Relaxed structures: In2GaAs3

Biaxial strain was applied to In2GaAs3 in the (001) plane. Positive strain is tensile. Indices refer to the conventional cell of the ordered crystal (C2/m). The atoms and the rest of the lattice relaxed, so that the only stress is the imposed one.

In2GaAs3 (C2/m), relaxed in r2SCAN (VASP) (doubtful: this method may have relaxed the cell to another structure than the given one):
{"group": "C2/m", "cell": {"a": 5.857, "b": 5.533, "c": 16.809, "beta": 92.71}, "sites": [["As", "4i", 0.0051, 0, 0.9268], ["As", "4i", 0.0496, 0, 0.5708], ["As", "4i", 0.0615, 0.5, 0.2604], ["Ga", "4i", 0.0217, 0.5, 0.4197], ["In", "4i", 0.0061, 0.5, 0.9038], ["In", "4i", 0.0762, 0, 0.2668]]}

In2GaAs3 (C2/m), -2% biaxial strain in the (001) plane, relaxed in PBEsol (VASP) (doubtful):
{"group": "C2/m", "cell": {"a": 5.557, "b": 5.432, "c": 16.836, "beta": 90.35}, "sites": [["As", "4i", 0.017, 0, 0.9264], ["As", "4i", 0.0464, 0.5, 0.2625], ["As", "4i", 0.0924, 0, 0.5677], ["Ga", "4i", 0.0831, 0.5, 0.5803], ["In", "4i", 0.0178, 0.5, 0.9003], ["In", "4i", 0.047, 0, 0.2657]]}

In2GaAs3 (C2/m), -2% biaxial strain in the (001) plane, relaxed in r2SCAN (VASP) (doubtful: this method may have relaxed the cell to another structure than the given one):
{"group": "C2/m", "cell": {"a": 5.743, "b": 5.423, "c": 17.048, "beta": 92.9}, "sites": [["As", "4i", 0.0056, 0, 0.928], ["As", "4i", 0.047, 0, 0.5704], ["As", "4i", 0.0653, 0.5, 0.2604], ["Ga", "4i", 0.0148, 0.5, 0.4205], ["In", "4i", 0.0054, 0.5, 0.9011], ["In", "4i", 0.0757, 0, 0.269]]}

In2GaAs3 (C2/m), -1% biaxial strain in the (001) plane, relaxed in PBEsol (VASP):
{"group": "C2/m", "cell": {"a": 5.614, "b": 5.487, "c": 16.734, "beta": 90.76}, "sites": [["As", "4i", 0.0168, 0, 0.9261], ["As", "4i", 0.0479, 0.5, 0.262], ["As", "4i", 0.0928, 0, 0.5678], ["Ga", "4i", 0.0801, 0.5, 0.5806], ["In", "4i", 0.0177, 0.5, 0.9019], ["In", "4i", 0.0486, 0, 0.266]]}

In2GaAs3 (C2/m), -1% biaxial strain in the (001) plane, relaxed in r2SCAN (VASP) (doubtful: this method may have relaxed the cell to another structure than the given one):
{"group": "C2/m", "cell": {"a": 5.801, "b": 5.478, "c": 16.903, "beta": 92.82}, "sites": [["As", "4i", 0.0062, 0, 0.9274], ["As", "4i", 0.0493, 0, 0.5706], ["As", "4i", 0.063, 0.5, 0.2603], ["Ga", "4i", 0.0175, 0.5, 0.4199], ["In", "4i", 0.0069, 0.5, 0.9029], ["In", "4i", 0.0755, 0, 0.2677]]}

In2GaAs3 (C2/m), +1% biaxial strain in the (001) plane, relaxed in PBEsol (VASP):
{"group": "C2/m", "cell": {"a": 5.727, "b": 5.598, "c": 16.545, "beta": 90.74}, "sites": [["As", "4i", 0.0207, 0, 0.9253], ["As", "4i", 0.0492, 0.5, 0.2623], ["As", "4i", 0.099, 0, 0.5669], ["Ga", "4i", 0.0812, 0.5, 0.5804], ["In", "4i", 0.0229, 0.5, 0.9028], ["In", "4i", 0.0495, 0, 0.2673]]}

In2GaAs3 (C2/m), +1% biaxial strain in the (001) plane, relaxed in r2SCAN (VASP) (doubtful: this method may have relaxed the cell to another structure than the given one):
{"group": "C2/m", "cell": {"a": 5.918, "b": 5.589, "c": 16.751, "beta": 92.71}, "sites": [["As", "4i", 0.0046, 0, 0.9265], ["As", "4i", 0.051, 0, 0.5709], ["As", "4i", 0.0589, 0.5, 0.2606], ["Ga", "4i", 0.0245, 0.5, 0.4196], ["In", "4i", 0.0079, 0.5, 0.9042], ["In", "4i", 0.078, 0, 0.2667]]}

In2GaAs3 (C2/m), +2% biaxial strain in the (001) plane, relaxed in PBEsol (VASP):
{"group": "C2/m", "cell": {"a": 5.784, "b": 5.653, "c": 16.454, "beta": 90.58}, "sites": [["As", "4i", 0.0234, 0, 0.9249], ["As", "4i", 0.0482, 0.5, 0.2624], ["As", "4i", 0.103, 0, 0.5664], ["Ga", "4i", 0.0825, 0.5, 0.5805], ["In", "4i", 0.0272, 0.5, 0.9031], ["In", "4i", 0.0477, 0, 0.2675]]}

In2GaAs3 (C2/m), +2% biaxial strain in the (001) plane, relaxed in r2SCAN (VASP) (doubtful: this method may have relaxed the cell to another structure than the given one):
{"group": "C2/m", "cell": {"a": 5.977, "b": 5.644, "c": 16.686, "beta": 92.75}, "sites": [["As", "4i", 0.0072, 0, 0.9261], ["As", "4i", 0.0524, 0, 0.571], ["As", "4i", 0.0561, 0.5, 0.2609], ["Ga", "4i", 0.0267, 0.5, 0.4197], ["In", "4i", 0.017, 0.5, 0.9044], ["In", "4i", 0.0802, 0, 0.2668]]}

In2GaAs3 (C2/m), +2% biaxial strain in the (001) plane, other dimensions held, relaxed in PBEsol (VASP):
{"group": "C2/m", "cell": {"a": 5.784, "b": 5.653, "c": 16.639, "beta": 90.87}, "sites": [["As", "4i", 0.0188, 0, 0.9257], ["As", "4i", 0.0483, 0.5, 0.2621], ["As", "4i", 0.0967, 0, 0.5668], ["Ga", "4i", 0.074, 0.5, 0.5808], ["In", "4i", 0.0215, 0.5, 0.9028], ["In", "4i", 0.0488, 0, 0.2684]]}

In2GaAs3 (C2/m), +2% biaxial strain in the (001) plane, other dimensions held, relaxed in r2SCAN (VASP) (doubtful: this method may have relaxed the cell to another structure than the given one):
{"group": "C2/m", "cell": {"a": 5.977, "b": 5.644, "c": 16.811, "beta": 92.73}, "sites": [["As", "4i", 0.0038, 0, 0.9266], ["As", "4i", 0.0512, 0, 0.5706], ["As", "4i", 0.0542, 0.5, 0.2611], ["Ga", "4i", 0.0278, 0.5, 0.4199], ["In", "4i", 0.0088, 0.5, 0.904], ["In", "4i", 0.0779, 0, 0.2672]]}
